Relaxed structures: YCuO2

Hydrostatic pressure was applied to YCuO2. The atoms and the lattice relaxed at each pressure.

YCuO2 (P63/mmc), at 3 GPa, relaxed in PBE (VASP):
{"group": "P6_3/mmc", "cell": {"a": 3.515, "c": 11.4}, "sites": [["Cu", "2c", "1/3", "2/3", 0.25], ["O", "4f", "1/3", "2/3", 0.0901], ["Y", "2a", 0, 0, 0]]}

YCuO2 (P63/mmc), at 6 GPa, relaxed in PBE (VASP):
{"group": "P6_3/mmc", "cell": {"a": 3.481, "c": 11.361}, "sites": [["Cu", "2c", "1/3", "2/3", 0.25], ["O", "4f", "1/3", "2/3", 0.0905], ["Y", "2a", 0, 0, 0]]}

YCuO2 (P63/mmc), at 9 GPa, relaxed in PBE (VASP):
{"group": "P6_3/mmc", "cell": {"a": 3.45, "c": 11.327}, "sites": [["Cu", "2c", "1/3", "2/3", 0.25], ["O", "4f", "1/3", "2/3", 0.0908], ["Y", "2a", 0, 0, 0]]}

YCuO2 (P63/mmc), at 12 GPa, relaxed in PBE (VASP):
{"group": "P6_3/mmc", "cell": {"a": 3.421, "c": 11.298}, "sites": [["Cu", "2c", "1/3", "2/3", 0.25], ["O", "4f", "1/3", "2/3", 0.0912], ["Y", "2a", 0, 0, 0]]}
